Computed properties of Fe4As4Sb3P (Cm)

This crystal was modelled from RuAsP (P2/m) by replacing Ru by Fe, then replacing 75% of the P by Sb in an ordered pattern.

Method
VASP relaxed the cell in r2SCAN, with PBE PAW potentials (P, Fe, As, Sb), a 450 eV cutoff, Gaussian smearing of 0.1 eV. A copy was also relaxed with PBEsol (VASP) and the machine-learned potential PET-OMat-S.

Computing times, on virtual CPUs of a shared Intel Xeon server
Method | k-points | One run
r2SCAN (VASP) | 7×7×7 | 5 min on 6 CPUs
PBEsol (VASP) | 7×7×7 | 2.5 min on 6 CPUs
MS0 (VASP) | 7×7×7 | 3.3 min on 8 CPUs
HSE06 (VASP) | 6×6×6 | 69 min on 16 CPUs
PET-OMat-S | n/a | under 1 s on 1 CPU
One run is the wall time to compute the 12-atom cell from scratch, at fixed geometry with those k-points, plus any analysis of its bands, orbitals and charges, which differs between methods. HSE06 (VASP) takes its exact exchange from every second k-point along each axis.

The properties listed below are for a state with no moment on Fe. The formation energy's elemental references include orthorhombic P. The density of states is a broadened average over interpolated bands, and can be 20% or more from the value at the Fermi level itself.

Structure
The crystal is monoclinic (Cm). Its primitive cell in POSCAR format:
Fe4As4Sb3P
1.0
0 -5.9332 0
5.4209 -2.9666 0.1544
-0.0354 2.9666 6.1534
Sb P As Fe
3 1 4 4
Direct
0.6465 0.3284 0.1215
0.1765 0.3094 0.1625
0.835 0.681 0.851
0.3282 0.7007 0.857
0.2249 0.1806 0.6377
0.7322 0.1806 0.6377
0.7733 0.8169 0.364
0.2739 0.8169 0.364
0.0148 0.9874 0.9928
0.4905 0.9874 0.9928
0.7491 0.4975 0.4957
0.2551 0.5133 0.5234

Stability
At 0 K, PET-OMat-S finds no imaginary vibration at the zone centre.

Properties
Property | r2SCAN | PBEsol | PET-OMat-S
Formation energy (eV/atom) | 0.003 | −0.220 | −0.129
Volume per atom (Å³) | 16.50 | 16.13 | 16.82
Bulk modulus (GPa) | n/a | n/a | 115
Density of states within 0.4 eV of E_F (states/eV per atom) | 0.34 | 0.58 | n/a

It has no band gap in r2SCAN, and the states at the Fermi level are mainly Fe d. MS0 typically makes a semiconductor's gap 0.6 eV too narrow. MS0 in the program VASP disagrees on the band gap, giving 0.26 eV.